Relaxed structures: BaTeS3

In BaTeS3, one Ba atom in 8 was replaced by Sr, Cs or Pb. All runs used one cell of 40 atoms, in which the atoms and the lattice relaxed.

BaTeS3 (Pnma), relaxed in r2SCAN:
{"group": "Pnma", "cell": {"a": 7.555, "b": 6.965, "c": 11.06}, "sites": [["Ba", "4c", 0.2433, 0.25, 0.0863], ["S", "4c", 0.1266, 0.25, 0.5559], ["S", "8d", 0.1201, 0.5128, 0.8405], ["Te", "4c", 0.022, 0.75, 0.2557]]}

Sr substituting for Ba in BaTeS3 (Pnma), 1 in 8, relaxed in r2SCAN:
40
Lattice="-7.5504 6.9644 -0.0098 7.5504 6.9644 0.0098 -0.0153 -6.9644 -10.9744" pbc="T T T"
S -2.847 1.741 -10.373
S 4.707 1.741 -10.359
Ba -1.846 -1.739 -10.023
Ba -1.846 5.222 -10.023
S 0.893 -3.396 -9.245
S 0.896 -0.085 -9.176
S 0.896 3.567 -9.176
S 0.893 6.878 -9.245
Te -3.957 1.741 -8.282
Te 3.589 1.741 -8.274
Te 7.374 1.741 -8.16
Te -0.222 1.741 -8.137
S -2.862 -0.062 -7.188
S 4.67 -0.094 -7.229
S -2.862 3.545 -7.188
S 4.67 3.576 -7.229
Ba 1.931 -1.758 -6.43
Ba 1.931 5.24 -6.43
S 0.965 8.706 -6.096
S 0.776 1.741 -5.993
S -0.97 -1.837 -4.907
S -0.97 5.319 -4.907
Sr -2.024 1.741 -4.556
Ba -1.929 8.706 -4.529
S -4.604 3.369 -3.753
S -4.682 7.045 -3.758
S 2.868 3.402 -3.749
S 2.946 7.078 -3.743
Te -7.385 5.21 -2.848
Te 0.166 5.236 -2.838
Te -3.585 5.23 -2.688
Te 3.965 5.216 -2.678
S -0.917 0.112 -1.846
S -0.917 3.37 -1.846
S -0.89 7.049 -1.721
S -0.89 10.362 -1.721
Ba 1.824 1.741 -0.98
Ba 1.852 8.706 -0.941
S -4.731 5.213 -0.616
S 2.819 5.234 -0.606

Sr substituting for Ba in BaTeS3 (Pnma), 1 in 8, relaxed in PBEsol:
40
Lattice="-7.149 6.8333 -0.0133 7.149 6.8333 0.0133 -0.0197 -6.8333 -10.9169" pbc="T T T"
S -2.619 1.708 -10.289
S 4.518 1.708 -10.266
Ba -1.77 -1.707 -9.971
Ba -1.77 5.123 -9.971
S 0.931 -3.315 -9.218
S 0.935 -0.099 -9.174
S 0.935 3.516 -9.174
S 0.931 6.731 -9.218
Te -3.824 1.708 -8.212
Te 3.322 1.708 -8.189
Te -0.271 1.708 -8.13
Te 6.903 1.708 -8.144
S 4.51 -0.107 -7.154
S 4.51 3.524 -7.154
S -2.631 -0.078 -7.124
S -2.631 3.494 -7.124
Ba 1.806 -1.715 -6.401
Ba 1.806 5.132 -6.401
S 0.972 8.542 -6.088
S 0.84 1.708 -6.007
S -0.994 -1.769 -4.842
S -0.994 5.185 -4.842
Sr -1.898 1.708 -4.542
Ba -1.819 8.542 -4.503
S -4.458 3.29 -3.771
S 2.626 3.32 -3.758
S -4.523 6.93 -3.771
S 2.691 6.96 -3.758
Te -6.919 5.117 -2.794
Te 0.23 5.133 -2.781
Te -3.33 5.129 -2.713
Te 3.819 5.121 -2.7
S -0.95 0.126 -1.788
S -0.95 3.29 -1.788
S -0.938 6.934 -1.692
S -0.938 10.149 -1.692
Ba 1.753 1.708 -0.969
Ba 1.764 8.542 -0.943
S -4.559 5.118 -0.647
S 2.59 5.132 -0.634

Sr substituting for Ba in BaTeS3 (Pnma), 1 in 8, relaxed in HSE06:
40
Lattice="-7.537 6.9568 -0.0096 7.537 6.9568 0.0096 -0.0149 -6.9568 -11.0144" pbc="T T T"
S -2.863 1.739 -10.388
S 4.671 1.739 -10.371
Ba -1.839 -1.737 -10.062
Ba -1.839 5.215 -10.062
S 0.885 -3.4 -9.278
S 0.885 6.878 -9.278
S 0.884 -0.078 -9.197
S 0.884 3.557 -9.197
Te -3.958 1.739 -8.307
Te 3.579 1.739 -8.29
Te -0.23 1.739 -8.172
Te 7.356 1.739 -8.204
S 4.658 -0.087 -7.259
S 4.658 3.566 -7.259
S -2.871 -0.057 -7.224
S -2.871 3.535 -7.224
Ba 1.93 -1.757 -6.45
Ba 1.93 5.235 -6.45
S 0.942 8.696 -6.147
S 0.748 1.739 -6.036
S -0.943 -1.847 -4.9
S -0.943 5.325 -4.9
Sr -2.029 1.739 -4.584
Ba -1.924 8.696 -4.548
S -4.59 3.371 -3.762
S 2.873 3.407 -3.757
S -4.664 7.028 -3.766
S 2.947 7.064 -3.753
Te -7.365 5.202 -2.846
Te 0.172 5.233 -2.837
Te -3.571 5.222 -2.708
Te 3.966 5.213 -2.699
S -0.906 0.104 -1.859
S -0.906 3.374 -1.859
S -0.882 7.032 -1.727
S -0.882 10.359 -1.727
Ba 1.82 1.739 -0.985
Ba 1.846 8.696 -0.939
S -4.696 5.203 -0.642
S 2.841 5.232 -0.632

Cs substituting for Ba in BaTeS3 (Pnma), 1 in 8, relaxed in r2SCAN:
40
Lattice="-7.6153 6.9871 -0.0027 7.6153 6.9871 0.0027 -0.0039 -6.9871 -11.0994" pbc="T T T"
S -2.836 1.747 -10.535
S 4.791 1.747 -10.498
Ba -1.854 -1.718 -10.152
Ba -1.854 5.212 -10.152
S 0.894 -3.405 -9.331
S 0.906 -0.084 -9.337
S 0.906 3.578 -9.337
S 0.894 6.899 -9.331
Te -3.962 1.747 -8.453
Te 3.674 1.747 -8.401
Te 7.457 1.747 -8.265
Te -0.08 1.747 -8.198
S -2.959 -0.146 -7.457
S -2.959 3.64 -7.457
S 4.741 -0.074 -7.322
S 4.741 3.568 -7.322
Ba 1.968 -1.754 -6.519
Ba 1.968 5.248 -6.519
S 1.245 1.747 -6.25
S 0.971 8.734 -6.192
S -0.924 -1.857 -4.913
S -0.924 5.351 -4.913
Cs -1.903 1.747 -4.598
Ba -1.926 8.734 -4.563
S -4.924 3.444 -3.752
S 2.909 3.418 -3.759
S -4.706 7.062 -3.761
S 2.691 7.037 -3.749
Te -7.473 5.224 -2.809
Te 0.142 5.257 -2.807
Te -3.704 5.183 -2.717
Te 3.911 5.297 -2.715
S -0.893 0.025 -1.656
S -0.893 3.469 -1.656
S -0.931 7.085 -1.749
S -0.931 10.383 -1.749
Ba 1.832 1.747 -0.961
Ba 1.824 8.734 -0.931
S -4.76 5.233 -0.601
S 2.856 5.248 -0.598

Cs substituting for Ba in BaTeS3 (Pnma), 1 in 8, relaxed in PBEsol:
40
Lattice="-7.1448 6.8606 0.0073 7.1448 6.8606 -0.0073 0.011 -6.8606 -11.0643" pbc="T T T"
S -2.54 1.715 -10.434
S 4.602 1.715 -10.438
Ba -1.742 -1.699 -10.109
Ba -1.742 5.129 -10.109
S 0.958 -3.329 -9.336
S 0.968 -0.096 -9.341
S 0.968 3.526 -9.341
S 0.958 6.759 -9.336
Te -3.759 1.715 -8.36
Te 3.376 1.715 -8.349
Te 6.939 1.715 -8.289
Te -0.169 1.715 -8.245
S -2.645 -0.16 -7.382
S -2.645 3.591 -7.382
S 4.54 -0.095 -7.277
S 4.54 3.525 -7.277
Ba 1.835 -1.731 -6.502
Ba 1.835 5.162 -6.502
S 1.21 1.715 -6.28
S 1.023 8.576 -6.216
S -0.956 -1.851 -4.864
S -0.956 5.282 -4.864
Cs -1.738 1.715 -4.566
Ba -1.787 8.576 -4.559
S 2.618 3.346 -3.785
S -4.527 6.945 -3.778
S 2.451 6.927 -3.755
S -4.694 3.364 -3.748
Te -6.943 5.128 -2.763
Te 0.202 5.163 -2.771
Te -3.383 5.105 -2.733
Te 3.762 5.186 -2.74
S -0.977 6.964 -1.711
S -0.977 10.187 -1.711
S -0.94 0.044 -1.623
S -0.94 3.386 -1.623
Ba 1.736 1.715 -0.955
Ba 1.735 8.576 -0.938
S -4.559 5.142 -0.642
S 2.585 5.149 -0.649

Cs substituting for Ba in BaTeS3 (Pnma), 1 in 8, relaxed in HSE06:
40
Lattice="-7.6115 6.9807 -0.006 7.6115 6.9807 0.006 -0.0087 -6.9807 -11.139" pbc="T T T"
S -2.878 1.745 -10.57
S 4.758 1.745 -10.506
Ba -1.856 -1.71 -10.197
Ba -1.856 5.2 -10.197
S 0.872 -3.409 -9.356
S 0.901 -0.075 -9.37
S 0.901 3.566 -9.37
S 0.872 6.9 -9.356
Te -3.98 1.745 -8.492
Te 3.659 1.745 -8.417
Te 7.434 1.745 -8.297
Te -0.085 1.745 -8.245
S -2.974 -0.138 -7.509
S -2.974 3.628 -7.509
S 4.716 -0.066 -7.345
S 4.716 3.557 -7.345
Ba 1.965 -1.761 -6.536
Ba 1.965 5.251 -6.536
S 1.21 1.745 -6.296
S 0.938 8.726 -6.236
S -0.893 -1.867 -4.897
S -0.893 5.357 -4.897
Cs -1.902 1.745 -4.619
Ba -1.922 8.726 -4.58
S 2.915 3.417 -3.76
S -4.906 3.456 -3.766
S 2.706 7.015 -3.76
S -4.696 7.054 -3.766
Te -7.456 5.214 -2.806
Te 0.155 5.257 -2.8
Te -3.697 5.186 -2.737
Te 3.915 5.285 -2.731
S -0.91 7.076 -1.752
S -0.91 10.376 -1.752
S -0.887 0.009 -1.663
S -0.887 3.481 -1.663
Ba 1.817 1.745 -0.956
Ba 1.834 8.726 -0.934
S -4.737 5.221 -0.631
S 2.874 5.25 -0.625

Pb substituting for Ba in BaTeS3 (Pnma), 1 in 8, relaxed in r2SCAN:
40
Lattice="-7.539 6.9567 -0.0174 7.539 6.9567 0.0174 -0.0271 -6.9567 -11.0114" pbc="T T T"
S -2.854 1.739 -10.364
S 4.714 1.739 -10.396
Ba -1.829 -1.758 -10.082
Ba -1.829 5.237 -10.082
S 0.916 -3.391 -9.263
S 0.916 6.87 -9.263
S 0.884 -0.089 -9.226
S 0.884 3.567 -9.226
Te -3.983 1.739 -8.289
Te 3.586 1.739 -8.314
Te -0.203 1.739 -8.154
Te 7.371 1.739 -8.18
S 4.661 -0.099 -7.265
S 4.661 3.577 -7.265
S -2.883 -0.045 -7.144
S -2.883 3.523 -7.144
Ba 1.895 -1.699 -6.446
Ba 1.895 5.178 -6.446
S 0.852 1.739 -6.053
S 0.96 8.696 -6.119
S -0.982 -1.847 -4.908
S -0.982 5.325 -4.908
Pb -2.309 1.739 -4.734
Ba -1.919 8.696 -4.55
S -4.62 3.36 -3.791
S 2.881 3.404 -3.751
S -4.658 7.031 -3.769
S 2.919 7.075 -3.773
Te -7.384 5.208 -2.852
Te 0.155 5.227 -2.835
Te -3.553 5.212 -2.716
Te 3.986 5.223 -2.699
S -0.908 0.077 -1.779
S -0.908 3.402 -1.779
S -0.903 7.052 -1.734
S -0.903 10.34 -1.734
Ba 1.823 1.739 -0.99
Ba 1.852 8.696 -0.934
S -4.698 5.182 -0.645
S 2.841 5.253 -0.628

Pb substituting for Ba in BaTeS3 (Pnma), 1 in 8, relaxed in PBEsol:
40
Lattice="-7.1417 6.8265 -0.0184 7.1417 6.8265 0.0184 -0.0274 -6.8265 -10.93" pbc="T T T"
S -2.622 1.707 -10.27
S 4.522 1.707 -10.282
Ba -1.759 -1.717 -10.004
Ba -1.759 5.131 -10.004
S 0.947 -3.312 -9.221
S 0.927 -0.101 -9.194
S 0.927 3.515 -9.194
S 0.947 6.725 -9.221
Te -3.841 1.707 -8.204
Te 3.316 1.707 -8.205
Te 6.896 1.707 -8.151
Te -0.263 1.707 -8.134
S 4.502 -0.112 -7.173
S 4.502 3.525 -7.173
S -2.64 -0.061 -7.065
S -2.64 3.474 -7.065
Ba 1.783 -1.683 -6.401
Ba 1.783 5.096 -6.401
S 0.963 8.533 -6.096
S 0.864 1.707 -6.029
S -1.005 -1.783 -4.843
S -1.005 5.197 -4.843
Pb -2.084 1.707 -4.695
Ba -1.818 8.533 -4.511
S -4.457 3.281 -3.798
S 2.634 3.324 -3.754
S -4.508 6.916 -3.772
S 2.685 6.958 -3.779
Te -6.917 5.116 -2.797
Te 0.225 5.124 -2.779
Te -3.306 5.112 -2.727
Te 3.836 5.128 -2.709
S -0.937 0.099 -1.735
S -0.937 3.314 -1.735
S -0.947 6.933 -1.702
S -0.947 10.133 -1.702
Ba 1.756 1.707 -0.979
Ba 1.77 8.533 -0.949
S -4.539 5.089 -0.662
S 2.602 5.15 -0.644

Pb substituting for Ba in BaTeS3 (Pnma), 1 in 8, relaxed in HSE06:
40
Lattice="-7.5228 6.9471 -0.0183 7.5228 6.9471 0.0183 -0.0283 -6.9471 -11.0697" pbc="T T T"
S -2.878 1.737 -10.389
S 4.683 1.737 -10.424
Ba -1.816 -1.769 -10.155
Ba -1.816 5.243 -10.155
S 0.912 -3.394 -9.3
S 0.872 -0.084 -9.272
S 0.872 3.557 -9.272
S 0.912 6.868 -9.3
Te -3.994 1.737 -8.325
Te 3.577 1.737 -8.348
Te -0.21 1.737 -8.217
Te 7.351 1.737 -8.23
S 4.646 -0.093 -7.311
S 4.646 3.566 -7.311
S -2.899 -0.035 -7.186
S -2.899 3.508 -7.186
Ba 1.887 -1.685 -6.472
Ba 1.887 5.159 -6.472
S 0.932 8.684 -6.174
S 0.826 1.737 -6.121
S -0.956 -1.842 -4.899
S -0.956 5.316 -4.899
Pb -2.323 1.737 -4.818
Ba -1.914 8.684 -4.573
S -4.611 3.364 -3.813
S 2.886 3.409 -3.76
S -4.637 7.012 -3.779
S 2.911 7.057 -3.795
Te -7.36 5.195 -2.849
Te 0.163 5.225 -2.831
Te -3.539 5.195 -2.745
Te 3.984 5.226 -2.726
S -0.888 0.058 -1.766
S -0.888 3.415 -1.766
S -0.896 7.039 -1.746
S -0.896 10.328 -1.746
Ba 1.818 1.737 -0.992
Ba 1.849 8.684 -0.936
S -4.661 5.161 -0.677
S 2.861 5.26 -0.659
